Relaxed structures: Li3Cl2Br

One point defect at a time was put into Li3Cl2Br: Cl-on-Br antisite (site 1 of 2); F interstitial. The perfect cell has 36 atoms. Its lattice was held, and the atoms relaxed.

Li3Cl2Br (P3m1), relaxed in PBE (VASP):
{"group": "P3m1", "cell": {"a": 4.013, "c": 19.301}, "sites": [["Br", "1c", "2/3", "1/3", 0.3296], ["Br", "1c", "2/3", "1/3", 0.67], ["Cl", "1b", "1/3", "2/3", 0.1584], ["Cl", "1b", "1/3", "2/3", 0.4989], ["Cl", "1b", "1/3", "2/3", 0.8392], ["Cl", "1c", "2/3", "1/3", 0.9988], ["Li", "1b", "1/3", "2/3", 0.2816], ["Li", "1b", "1/3", "2/3", 0.622], ["Li", "1b", "1/3", "2/3", 0.9627], ["Li", "1c", "2/3", "1/3", 0.1223], ["Li", "1c", "2/3", "1/3", 0.4631], ["Li", "1c", "2/3", "1/3", 0.8035]]}

A neutral Cl-on-Br antisite (site 1 of 2) in Li3Cl2Br (P3m1), 36-atom cell, relaxed in PBE (VASP):
{"group": "P31m", "cell": {"a": 6.951, "c": 19.301}, "sites": [["Br", "1a", 0, 0, 0.3299], ["Br", "2b", "1/3", "2/3", 0.3319], ["Br", "2b", "1/3", "2/3", 0.671], ["Cl", "1a", 0, 0, 0.0013], ["Cl", "1a", 0, 0, 0.671], ["Cl", "2b", "1/3", "2/3", 0.9992], ["Cl", "3c", 0, 0.3302, 0.8391], ["Cl", "3c", 0, 0.3304, 0.5034], ["Cl", "3c", 0, 0.3344, 0.1607], ["Li", "1a", 0, 0, 0.196], ["Li", "1a", 0, 0, 0.5445], ["Li", "1a", 0, 0, 0.8779], ["Li", "2b", "1/3", "2/3", 0.1976], ["Li", "2b", "1/3", "2/3", 0.5378], ["Li", "2b", "1/3", "2/3", 0.8748], ["Li", "3c", 0, 0.3181, 0.7153], ["Li", "3c", 0, 0.3313, 0.3798], ["Li", "3c", 0, 0.3346, 0.0366]]}

A neutral F interstitial in Li3Cl2Br (P3m1), 36-atom cell, spin-polarized, relaxed in PBE (VASP):
37
Lattice="0 -6.9515 0 6.0202 -3.4757 0 0 0 19.3015" pbc="T T T"
Cl 1.995 -8.048 0.046
Cl 0.012 -4.572 0.045
Cl 4.013 -4.55 0.044
Li 2.003 -8.049 2.421
Li 0.003 -4.572 2.42
Li 4.013 -4.566 2.418
Cl 4.013 -9.202 3.062
Cl 2.01 -5.73 3.061
Cl 6.016 -5.73 3.061
Li 4.014 -9.214 5.427
Li 2.009 -5.738 5.423
Li 6.017 -5.737 5.425
Br 2.006 -8.054 6.303
Br 0.001 -4.579 6.303
Br 4.012 -4.579 6.309
Li 2.014 -8.055 8.87
Li 6.014 -8.055 8.868
Li 4.014 -4.593 8.871
Cl 4.014 -9.234 9.529
Cl 1.991 -5.736 9.535
Cl 0.015 -2.26 9.533
Li 4.008 -8.671 11.851
F 4.013 -6.895 11.895
Li 2.473 -6.016 11.858
Li 5.557 -6.018 11.862
Br 0.562 -4.87 13.108
Br 4.015 -3.93 13.109
Br 1.444 -1.395 13.105
Li 1.944 -8.072 15.668
Li 0.063 -4.596 15.671
Li 4.014 -4.489 15.674
Cl 4.013 -9.131 16.328
Cl 2.062 -5.752 16.331
Cl 5.966 -5.752 16.332
Li 4.013 -9.18 18.703
Li 2.023 -5.733 18.706
Li 6.005 -5.732 18.706
